Computed properties of RuFeIr4 (Pmmm)

The starting structure is a calculated one from the Alexandria database (agm005736620).

Structure relaxed by PBEsol in our DFT code. Also run on that structure: the hybrid HSE06 (our DFT code) and LDA+SOC (VASP). Relaxed separately: the machine-learned potential MACE-MPA-0.

Computing times, on virtual CPUs of a shared AMD EPYC server
Method | k-points | One run
PBEsol (our DFT code) | 14×10×5 | 1.7 min on 1 CPU
LDA+SOC (VASP) | 14×10×5 | not given
r2SCAN (VASP) | 14×10×5 | not given
TASK (VASP) | 14×10×5 | not given
HSE06 (our DFT code) | 13×10×5 | 62 s on 16 CPUs
HSE03 (our DFT code) | 13×10×5 | 53 s on 16 CPUs
MACE-MPA-0 | n/a | under 1 s on 1 CPU
PBEsol+DMFT (w2dynamics) | 14×10×4 | not given
One run is the wall time to compute the 6-atom cell from scratch, at fixed geometry with those k-points, plus any analysis of its bands, orbitals and charges, which differs between methods. DMFT's k-points and times are for primitive cells, which can have fewer atoms, and one run covers its bands and all the iterations of its loop.

HSE06 tends to make a metal's bands too wide and its moments too large, so a GGA is often nearer to measurement. The density of states is a broadened average over interpolated bands, and can be 20% or more from the value at the Fermi level itself. Bulk RuFeIr4 was computed with parallel spins. At its relaxed geometry under PBEsol, the lower of two antiparallel starts ends about 40 meV per magnetic atom higher, and no other order was tried.

Property | Method and value
Formation energy (eV/atom) | PBEsol gives −0.027, MACE-MPA-0 gives −0.029
Spin moment per atom (μB) | PBEsol gives 0.31, HSE06 gives 0.46, LDA+SOC gives 0.24
Volume per atom (Å³) | PBEsol gives 13.45, MACE-MPA-0 gives 14.03
Bulk modulus (GPa) | PBEsol gives 333, MACE-MPA-0 gives 348
Density of states at E_F (states/eV per atom) | PBEsol gives 1.00, HSE06 gives 0.66, LDA+SOC gives 1.03
Shear modulus (GPa) | PBEsol gives 205, MACE-MPA-0 gives 197
Debye temperature from elasticity (K) | PBEsol gives 455, MACE-MPA-0 gives 451

It has no band gap in PBEsol, and the states at the Fermi level are mainly Ir d and Fe d. It has none in HSE06 or HSE03 either. Dynamical mean-field theory (PBEsol+DMFT in w2dynamics; U = 6.6 eV and J = 0.82 eV on Fe d; U = 4.7 eV and J = 0.62 eV on Ru d) describes the paramagnet at 600 K. Such results depend on U and J. The paramagnet is a metal whose quasiparticles are damped, so its mass enhancement is rough. It has a mass enhancement of 1.5 and unscreened d moments of up to 1.1 μB.

At 0 K, PBEsol finds no imaginary vibration at the zone centre.

The crystal is orthorhombic (Pmmm). Its primitive cell in extended XYZ format, in Å:
6
Lattice="2.6802 0 0 0 3.7643 0 0 0 7.9997" pbc="T T T"
Fe 0 0 0
Ru 1.34 1.882 4
Ir 0 0 2.65
Ir 0 0 5.35
Ir 1.34 1.882 1.29
Ir 1.34 1.882 6.71